Relaxed structures: In3GaPSb3

One point defect at a time was put into In3GaPSb3: Ga vacancy; Sb vacancy (site 1 of 3); Ga-on-Sb antisite (site 2 of 3). The perfect cell has 32 atoms. Its lattice was held, and the atoms relaxed.

A neutral Ga vacancy in In3GaPSb3 (Pmm2), 32-atom cell, relaxed in PBEsol:
{"group": "Fmm2", "cell": {"a": 8.857, "b": 17.679, "c": 25.042}, "sites": [["Ga", "4a", 0, 0, 0.2488], ["Ga", "8c", 0, 0.2462, 0.7556], ["In", "4a", 0, 0, 0.489], ["In", "4a", 0, 0, 0.9896], ["In", "8c", 0, 0.2495, 0.49], ["In", "16e", 0.2393, 0.1248, 0.8771], ["In", "16e", 0.2496, 0.1186, 0.6289], ["P", "8b", 0.25, 0.25, 0.4339], ["P", "8d", 0.2486, 0, 0.9338], ["Sb", "8b", 0.25, 0.25, 0.1946], ["Sb", "8c", 0, 0.1087, 0.8016], ["Sb", "8c", 0, 0.1239, 0.0603], ["Sb", "8c", 0, 0.1243, 0.5598], ["Sb", "8c", 0, 0.1245, 0.3118], ["Sb", "8d", 0.2187, 0, 0.7063]]}

A neutral Sb vacancy (site 1 of 3) in In3GaPSb3 (Pmm2), 32-atom cell, spin-polarized, relaxed in PBEsol:
{"group": "Fmm2", "cell": {"a": 8.857, "b": 17.679, "c": 25.042}, "sites": [["Ga", "8b", 0.25, 0.25, 0.4986], ["Ga", "8d", 0.2241, 0, 0.505], ["In", "8b", 0.25, 0.25, 0.2425], ["In", "8c", 0, 0.0858, 0.8854], ["In", "8c", 0, 0.124, 0.6323], ["In", "8c", 0, 0.1247, 0.1287], ["In", "8c", 0, 0.1355, 0.3713], ["In", "8d", 0.2432, 0, 0.2418], ["P", "4a", 0, 0, 0.1836], ["P", "4a", 0, 0, 0.6878], ["P", "8c", 0, 0.2476, 0.1863], ["Sb", "4a", 0, 0, 0.4356], ["Sb", "8c", 0, 0.234, 0.9395], ["Sb", "16e", 0.2364, 0.124, 0.811], ["Sb", "16e", 0.247, 0.1266, 0.5606]]}

A neutral Ga-on-Sb antisite (site 2 of 3) in In3GaPSb3 (Pmm2), 32-atom cell, relaxed in PBEsol:
{"group": "Fmm2", "cell": {"a": 8.857, "b": 17.679, "c": 25.042}, "sites": [["Ga", "4a", 0, 0, 0.9337], ["Ga", "8c", 0, 0.119, 0.883], ["Ga", "8c", 0, 0.1234, 0.3779], ["In", "8b", 0.25, 0.25, 0.005], ["In", "8b", 0.25, 0.25, 0.251], ["In", "8c", 0, 0.1241, 0.6142], ["In", "8c", 0, 0.1259, 0.1151], ["In", "8d", 0.2298, 0, 0.003], ["In", "8d", 0.2492, 0, 0.2512], ["P", "16e", 0.2492, 0.1247, 0.0598], ["Sb", "4a", 0, 0, 0.1833], ["Sb", "4a", 0, 0, 0.4391], ["Sb", "4a", 0, 0, 0.6836], ["Sb", "8c", 0, 0.249, 0.6836], ["Sb", "8c", 0, 0.2499, 0.4363], ["Sb", "16e", 0.2467, 0.1252, 0.8201]]}
